Relaxed structures: In2GaSb3

In In2GaSb3, every Ga atom was replaced by B or Al. Each began in the structure of In2GaSb3, and the atoms and the lattice relaxed within its symmetry.

In2GaSb3 (P3m1), relaxed in LDA (GPAW):
{"group": "P3m1", "cell": {"a": 4.461, "c": 21.814}, "sites": [["Ga", "1a", 0, 0, 0.0021], ["Ga", "1c", "2/3", "1/3", 0.3297], ["In", "1a", 0, 0, 0.4949], ["In", "1b", "1/3", "2/3", 0.1671], ["In", "1b", "1/3", "2/3", 0.6672], ["In", "1c", "2/3", "1/3", 0.8395], ["Sb", "1a", 0, 0, 0.1221], ["Sb", "1a", 0, 0, 0.622], ["Sb", "1b", "1/3", "2/3", 0.2945], ["Sb", "1b", "1/3", "2/3", 0.7941], ["Sb", "1c", "2/3", "1/3", 0.45], ["Sb", "1c", "2/3", "1/3", 0.9668]]}

In2GaSb3 (P3m1), relaxed in SG4 (VASP):
{"group": "P3m1", "cell": {"a": 4.515, "c": 22.106}, "sites": [["Ga", "1a", 0, 0, 0.0021], ["Ga", "1c", "2/3", "1/3", 0.3295], ["In", "1a", 0, 0, 0.4947], ["In", "1b", "1/3", "2/3", 0.1671], ["In", "1b", "1/3", "2/3", 0.6673], ["In", "1c", "2/3", "1/3", 0.84], ["Sb", "1a", 0, 0, 0.1219], ["Sb", "1a", 0, 0, 0.6218], ["Sb", "1b", "1/3", "2/3", 0.2946], ["Sb", "1b", "1/3", "2/3", 0.7942], ["Sb", "1c", "2/3", "1/3", 0.4495], ["Sb", "1c", "2/3", "1/3", 0.9674]]}

In2GaSb3 (P3m1), relaxed in r2SCAN+SOC (our DFT code):
{"group": "P3m1", "cell": {"a": 4.543, "c": 22.249}, "sites": [["Ga", "1a", 0, 0, 0.0025], ["Ga", "1c", "2/3", "1/3", 0.3302], ["In", "1a", 0, 0, 0.4948], ["In", "1b", "1/3", "2/3", 0.167], ["In", "1b", "1/3", "2/3", 0.667], ["In", "1c", "2/3", "1/3", 0.8393], ["Sb", "1a", 0, 0, 0.122], ["Sb", "1a", 0, 0, 0.6219], ["Sb", "1b", "1/3", "2/3", 0.2944], ["Sb", "1b", "1/3", "2/3", 0.7941], ["Sb", "1c", "2/3", "1/3", 0.4499], ["Sb", "1c", "2/3", "1/3", 0.9667]]}

In2GaSb3 (P3m1), relaxed in HSE12 (our DFT code):
{"group": "P3m1", "cell": {"a": 4.516, "c": 22.192}, "sites": [["Ga", "1a", 0, 0, 0.0029], ["Ga", "1c", "2/3", "1/3", 0.3315], ["In", "1a", 0, 0, 0.4953], ["In", "1b", "1/3", "2/3", 0.1669], ["In", "1b", "1/3", "2/3", 0.6666], ["In", "1c", "2/3", "1/3", 0.8382], ["Sb", "1a", 0, 0, 0.1223], ["Sb", "1a", 0, 0, 0.622], ["Sb", "1b", "1/3", "2/3", 0.2943], ["Sb", "1b", "1/3", "2/3", 0.7935], ["Sb", "1c", "2/3", "1/3", 0.4508], ["Sb", "1c", "2/3", "1/3", 0.9657]]}

In2BSb3 (P3m1), relaxed in PBEsol (our DFT code):
{"group": "P3m1", "cell": {"a": 4.299, "c": 21.585}, "sites": [["B", "1a", 0, 0, 0.0101], ["B", "1c", "2/3", "1/3", 0.3278], ["In", "1a", 0, 0, 0.4861], ["In", "1b", "1/3", "2/3", 0.1686], ["In", "1b", "1/3", "2/3", 0.6682], ["In", "1c", "2/3", "1/3", 0.8508], ["Sb", "1a", 0, 0, 0.115], ["Sb", "1a", 0, 0, 0.6147], ["Sb", "1b", "1/3", "2/3", 0.2983], ["Sb", "1b", "1/3", "2/3", 0.7969], ["Sb", "1c", "2/3", "1/3", 0.4328], ["Sb", "1c", "2/3", "1/3", 0.9807]]}

In2BSb3 (P3m1), relaxed in LDA (GPAW):
{"group": "P3m1", "cell": {"a": 4.244, "c": 21.286}, "sites": [["B", "1a", 0, 0, 0.0099], ["B", "1c", "2/3", "1/3", 0.3278], ["In", "1a", 0, 0, 0.4863], ["In", "1b", "1/3", "2/3", 0.1686], ["In", "1b", "1/3", "2/3", 0.6682], ["In", "1c", "2/3", "1/3", 0.8506], ["Sb", "1a", 0, 0, 0.1151], ["Sb", "1a", 0, 0, 0.6148], ["Sb", "1b", "1/3", "2/3", 0.2982], ["Sb", "1b", "1/3", "2/3", 0.7969], ["Sb", "1c", "2/3", "1/3", 0.4331], ["Sb", "1c", "2/3", "1/3", 0.9805]]}

In2BSb3 (P3m1), relaxed in SG4 (VASP):
{"group": "P3m1", "cell": {"a": 4.279, "c": 21.629}, "sites": [["B", "1a", 0, 0, 0.0098], ["B", "1c", "2/3", "1/3", 0.3273], ["In", "1a", 0, 0, 0.4861], ["In", "1b", "1/3", "2/3", 0.1692], ["In", "1b", "1/3", "2/3", 0.6687], ["In", "1c", "2/3", "1/3", 0.8516], ["Sb", "1a", 0, 0, 0.1145], ["Sb", "1a", 0, 0, 0.6143], ["Sb", "1b", "1/3", "2/3", 0.2985], ["Sb", "1b", "1/3", "2/3", 0.7969], ["Sb", "1c", "2/3", "1/3", 0.4321], ["Sb", "1c", "2/3", "1/3", 0.9811]]}

In2BSb3 (P3m1), relaxed in r2SCAN+SOC (our DFT code):
{"group": "P3m1", "cell": {"a": 4.338, "c": 21.673}, "sites": [["B", "1a", 0, 0, 0.0102], ["B", "1c", "2/3", "1/3", 0.3286], ["In", "1a", 0, 0, 0.4862], ["In", "1b", "1/3", "2/3", 0.1683], ["In", "1b", "1/3", "2/3", 0.6679], ["In", "1c", "2/3", "1/3", 0.8498], ["Sb", "1a", 0, 0, 0.1153], ["Sb", "1a", 0, 0, 0.6151], ["Sb", "1b", "1/3", "2/3", 0.2982], ["Sb", "1b", "1/3", "2/3", 0.7969], ["Sb", "1c", "2/3", "1/3", 0.4337], ["Sb", "1c", "2/3", "1/3", 0.9799]]}

In2BSb3 (P3m1), relaxed in HSE12 (our DFT code):
{"group": "P3m1", "cell": {"a": 4.311, "c": 21.619}, "sites": [["B", "1a", 0, 0, 0.0104], ["B", "1c", "2/3", "1/3", 0.3288], ["In", "1a", 0, 0, 0.4863], ["In", "1b", "1/3", "2/3", 0.1682], ["In", "1b", "1/3", "2/3", 0.668], ["In", "1c", "2/3", "1/3", 0.8499], ["Sb", "1a", 0, 0, 0.1151], ["Sb", "1a", 0, 0, 0.615], ["Sb", "1b", "1/3", "2/3", 0.2982], ["Sb", "1b", "1/3", "2/3", 0.7967], ["Sb", "1c", "2/3", "1/3", 0.4335], ["Sb", "1c", "2/3", "1/3", 0.98]]}

In2BSb3 (P3m1), relaxed in HSE06 (VASP):
{"group": "P3m1", "cell": {"a": 4.319, "c": 21.662}, "sites": [["B", "1a", 0, 0, 0.0104], ["B", "1c", "2/3", "1/3", 0.3286], ["In", "1a", 0, 0, 0.4862], ["In", "1b", "1/3", "2/3", 0.1682], ["In", "1b", "1/3", "2/3", 0.668], ["In", "1c", "2/3", "1/3", 0.85], ["Sb", "1a", 0, 0, 0.1151], ["Sb", "1a", 0, 0, 0.615], ["Sb", "1b", "1/3", "2/3", 0.2982], ["Sb", "1b", "1/3", "2/3", 0.7968], ["Sb", "1c", "2/3", "1/3", 0.4334], ["Sb", "1c", "2/3", "1/3", 0.9801]]}

In2AlSb3 (P3m1), relaxed in SG4 (VASP):
{"group": "P3m1", "cell": {"a": 4.521, "c": 22.095}, "sites": [["Al", "1a", 0, 0, 0.002], ["Al", "1c", "2/3", "1/3", 0.3301], ["In", "1a", 0, 0, 0.4952], ["In", "1b", "1/3", "2/3", 0.1671], ["In", "1b", "1/3", "2/3", 0.6668], ["In", "1c", "2/3", "1/3", 0.8388], ["Sb", "1a", 0, 0, 0.1222], ["Sb", "1a", 0, 0, 0.6222], ["Sb", "1b", "1/3", "2/3", 0.2947], ["Sb", "1b", "1/3", "2/3", 0.7939], ["Sb", "1c", "2/3", "1/3", 0.4504], ["Sb", "1c", "2/3", "1/3", 0.9666]]}

In2AlSb3 (P3m1), relaxed in r2SCAN+SOC (our DFT code):
{"group": "P3m1", "cell": {"a": 4.545, "c": 22.252}, "sites": [["Al", "1a", 0, 0, 0.0023], ["Al", "1c", "2/3", "1/3", 0.3305], ["In", "1a", 0, 0, 0.4952], ["In", "1b", "1/3", "2/3", 0.1671], ["In", "1b", "1/3", "2/3", 0.6668], ["In", "1c", "2/3", "1/3", 0.8387], ["Sb", "1a", 0, 0, 0.1221], ["Sb", "1a", 0, 0, 0.6221], ["Sb", "1b", "1/3", "2/3", 0.2946], ["Sb", "1b", "1/3", "2/3", 0.7938], ["Sb", "1c", "2/3", "1/3", 0.4504], ["Sb", "1c", "2/3", "1/3", 0.9664]]}

In2AlSb3 (P3m1), relaxed in HSE12 (our DFT code):
{"group": "P3m1", "cell": {"a": 4.527, "c": 22.211}, "sites": [["Al", "1a", 0, 0, 0.0023], ["Al", "1c", "2/3", "1/3", 0.3307], ["In", "1a", 0, 0, 0.4954], ["In", "1b", "1/3", "2/3", 0.1671], ["In", "1b", "1/3", "2/3", 0.6669], ["In", "1c", "2/3", "1/3", 0.8385], ["Sb", "1a", 0, 0, 0.1222], ["Sb", "1a", 0, 0, 0.6222], ["Sb", "1b", "1/3", "2/3", 0.2944], ["Sb", "1b", "1/3", "2/3", 0.7937], ["Sb", "1c", "2/3", "1/3", 0.4506], ["Sb", "1c", "2/3", "1/3", 0.966]]}

In2AlSb3 (P3m1), relaxed in HSE06 (VASP):
{"group": "P3m1", "cell": {"a": 4.538, "c": 22.251}, "sites": [["Al", "1a", 0, 0, 0.0023], ["Al", "1c", "2/3", "1/3", 0.3306], ["In", "1a", 0, 0, 0.4954], ["In", "1b", "1/3", "2/3", 0.167], ["In", "1b", "1/3", "2/3", 0.6668], ["In", "1c", "2/3", "1/3", 0.8386], ["Sb", "1a", 0, 0, 0.1222], ["Sb", "1a", 0, 0, 0.6222], ["Sb", "1b", "1/3", "2/3", 0.2944], ["Sb", "1b", "1/3", "2/3", 0.7938], ["Sb", "1c", "2/3", "1/3", 0.4506], ["Sb", "1c", "2/3", "1/3", 0.9661]]}

In2AlSb3 (P3m1), held on the lattice of In2GaSb3, relaxed in r2SCAN (our DFT code):
{"group": "P3m1", "cell": {"a": 4.542, "c": 22.265}, "sites": [["Al", "1a", 0, 0, 0.0023], ["Al", "1c", "2/3", "1/3", 0.3305], ["In", "1a", 0, 0, 0.4953], ["In", "1b", "1/3", "2/3", 0.1671], ["In", "1b", "1/3", "2/3", 0.6669], ["In", "1c", "2/3", "1/3", 0.8387], ["Sb", "1a", 0, 0, 0.1221], ["Sb", "1a", 0, 0, 0.6221], ["Sb", "1b", "1/3", "2/3", 0.2946], ["Sb", "1b", "1/3", "2/3", 0.7938], ["Sb", "1c", "2/3", "1/3", 0.4503], ["Sb", "1c", "2/3", "1/3", 0.9663]]}

In2AlSb3 (P3m1), held on the lattice of In2GaSb3, relaxed in PBEsol (our DFT code):
{"group": "P3m1", "cell": {"a": 4.522, "c": 22.117}, "sites": [["Al", "1a", 0, 0, 0.002], ["Al", "1c", "2/3", "1/3", 0.3302], ["In", "1a", 0, 0, 0.4953], ["In", "1b", "1/3", "2/3", 0.1671], ["In", "1b", "1/3", "2/3", 0.6668], ["In", "1c", "2/3", "1/3", 0.8387], ["Sb", "1a", 0, 0, 0.1222], ["Sb", "1a", 0, 0, 0.6222], ["Sb", "1b", "1/3", "2/3", 0.2946], ["Sb", "1b", "1/3", "2/3", 0.7939], ["Sb", "1c", "2/3", "1/3", 0.4505], ["Sb", "1c", "2/3", "1/3", 0.9664]]}

In2AlSb3 (P3m1), held on the lattice of In2GaSb3, relaxed in SG4 (VASP):
{"group": "P3m1", "cell": {"a": 4.515, "c": 22.098}, "sites": [["Al", "1a", 0, 0, 0.002], ["Al", "1c", "2/3", "1/3", 0.3301], ["In", "1a", 0, 0, 0.4952], ["In", "1b", "1/3", "2/3", 0.1671], ["In", "1b", "1/3", "2/3", 0.6669], ["In", "1c", "2/3", "1/3", 0.8389], ["Sb", "1a", 0, 0, 0.1222], ["Sb", "1a", 0, 0, 0.6221], ["Sb", "1b", "1/3", "2/3", 0.2947], ["Sb", "1b", "1/3", "2/3", 0.7939], ["Sb", "1c", "2/3", "1/3", 0.4503], ["Sb", "1c", "2/3", "1/3", 0.9665]]}

In2AlSb3 (P3m1), held on the lattice of In2GaSb3, relaxed in r2SCAN+SOC (our DFT code):
{"group": "P3m1", "cell": {"a": 4.543, "c": 22.248}, "sites": [["Al", "1a", 0, 0, 0.0023], ["Al", "1c", "2/3", "1/3", 0.3305], ["In", "1a", 0, 0, 0.4953], ["In", "1b", "1/3", "2/3", 0.1671], ["In", "1b", "1/3", "2/3", 0.6668], ["In", "1c", "2/3", "1/3", 0.8387], ["Sb", "1a", 0, 0, 0.1221], ["Sb", "1a", 0, 0, 0.6221], ["Sb", "1b", "1/3", "2/3", 0.2946], ["Sb", "1b", "1/3", "2/3", 0.7938], ["Sb", "1c", "2/3", "1/3", 0.4504], ["Sb", "1c", "2/3", "1/3", 0.9663]]}

In2AlSb3 (P3m1), held on the lattice of In2GaSb3, relaxed in HSE12 (our DFT code):
{"group": "P3m1", "cell": {"a": 4.517, "c": 22.177}, "sites": [["Al", "1a", 0, 0, 0.0023], ["Al", "1c", "2/3", "1/3", 0.3306], ["In", "1a", 0, 0, 0.4954], ["In", "1b", "1/3", "2/3", 0.1671], ["In", "1b", "1/3", "2/3", 0.6669], ["In", "1c", "2/3", "1/3", 0.8386], ["Sb", "1a", 0, 0, 0.1222], ["Sb", "1a", 0, 0, 0.6222], ["Sb", "1b", "1/3", "2/3", 0.2944], ["Sb", "1b", "1/3", "2/3", 0.7937], ["Sb", "1c", "2/3", "1/3", 0.4506], ["Sb", "1c", "2/3", "1/3", 0.966]]}

In2AlSb3 (P3m1), held on the lattice of In2GaSb3, relaxed in HSE06 (VASP):
{"group": "P3m1", "cell": {"a": 4.535, "c": 22.195}, "sites": [["Al", "1a", 0, 0, 0.0022], ["Al", "1c", "2/3", "1/3", 0.3306], ["In", "1a", 0, 0, 0.4953], ["In", "1b", "1/3", "2/3", 0.167], ["In", "1b", "1/3", "2/3", 0.6668], ["In", "1c", "2/3", "1/3", 0.8385], ["Sb", "1a", 0, 0, 0.1222], ["Sb", "1a", 0, 0, 0.6223], ["Sb", "1b", "1/3", "2/3", 0.2945], ["Sb", "1b", "1/3", "2/3", 0.7938], ["Sb", "1c", "2/3", "1/3", 0.4506], ["Sb", "1c", "2/3", "1/3", 0.9662]]}

In2AlSb3 (P3m1), held on the lattice of In2GaSb3, relaxed in LDA (CP2K):
{"group": "P3m1", "cell": {"a": 4.482, "c": 21.931}, "sites": [["Al", "1a", 0, 0, 0.0021], ["Al", "1c", "2/3", "1/3", 0.3303], ["In", "1a", 0, 0, 0.4953], ["In", "1b", "1/3", "2/3", 0.1671], ["In", "1b", "1/3", "2/3", 0.6668], ["In", "1c", "2/3", "1/3", 0.8387], ["Sb", "1a", 0, 0, 0.1222], ["Sb", "1a", 0, 0, 0.6222], ["Sb", "1b", "1/3", "2/3", 0.2947], ["Sb", "1b", "1/3", "2/3", 0.7938], ["Sb", "1c", "2/3", "1/3", 0.4504], ["Sb", "1c", "2/3", "1/3", 0.9663]]}
